Orthorhombic Hf2Zr3Rh3 from first principles

The starting structure is a calculated one from the Alexandria database (agm005578906).

r2SCAN: meta-GGA DFT (our DFT code), gave the structure
HSE06: hybrid DFT (our DFT code), at the r2SCAN geometry
PBEsol: plane-wave DFT (our DFT code), relaxed for itself
SevenNet-0: machine-learned potential, relaxed for itself

Computing times, on virtual CPUs of a shared AMD EPYC server
Method | k-points | One run
r2SCAN (our DFT code) | 11×11×11 | 2.8 min on 2 CPUs
r2SCAN (VASP) | 11×11×11 | not given
PBEsol (our DFT code) | 11×11×11 | 2.4 min on 1 CPU
MGGAC (VASP) | 11×11×11 | not given
HSE06 (our DFT code) | 10×10×10 | 83 s on 16 CPUs
SevenNet-0 | n/a | under 1 s on 1 CPU
One run is the wall time to compute the 8-atom cell from scratch, at fixed geometry with those k-points, plus any analysis of its bands, orbitals and charges, which differs between methods.

HSE06 tends to make a metal's bands too wide and its moments too large, so a GGA is often nearer to measurement. The density of states is a broadened average over interpolated bands, and can be 20% or more from the value at the Fermi level itself.

data_Hf2Zr3Rh3
_symmetry_space_group_name_H-M 'Immm'
_symmetry_Int_Tables_number 71
_cell_length_a 3.401
_cell_length_b 4.729
_cell_length_c 18.544
_cell_angle_alpha 90
_cell_angle_beta 90
_cell_angle_gamma 90
loop_
_atom_site_label
_atom_site_fract_x
_atom_site_fract_y
_atom_site_fract_z
Zr1 0 0 0
Zr2 0 0.5 0.1195
Rh1 0 0 0.5
Rh2 0.5 0 0.1197
Hf1 0 0 0.2382

At 0 K, PBEsol finds no imaginary vibration at the zone centre, though SevenNet-0 finds it unstable, with imaginary vibration at the zone centre (down to 26i cm⁻¹).

Property | Method and value
Formation energy (eV/atom) | r2SCAN gives −0.609, PBEsol gives −0.574, SevenNet-0 gives −0.594
Volume per atom (Å³) | r2SCAN gives 18.64, PBEsol gives 18.12, SevenNet-0 gives 19.01
Bulk modulus (GPa) | PBEsol gives 155
Density of states at E_F (states/eV per atom) | r2SCAN gives 0.87, HSE06 gives 0.72, PBEsol gives 0.92
Shear modulus (GPa) | PBEsol gives 42
Debye temperature from elasticity (K) | PBEsol gives 252
Highest phonon at Γ (cm⁻¹) | PBEsol gives 204, SevenNet-0 gives 167

It has no band gap in r2SCAN, and the states at the Fermi level are mainly Zr d, Hf d and Rh d. It has none in HSE06 either.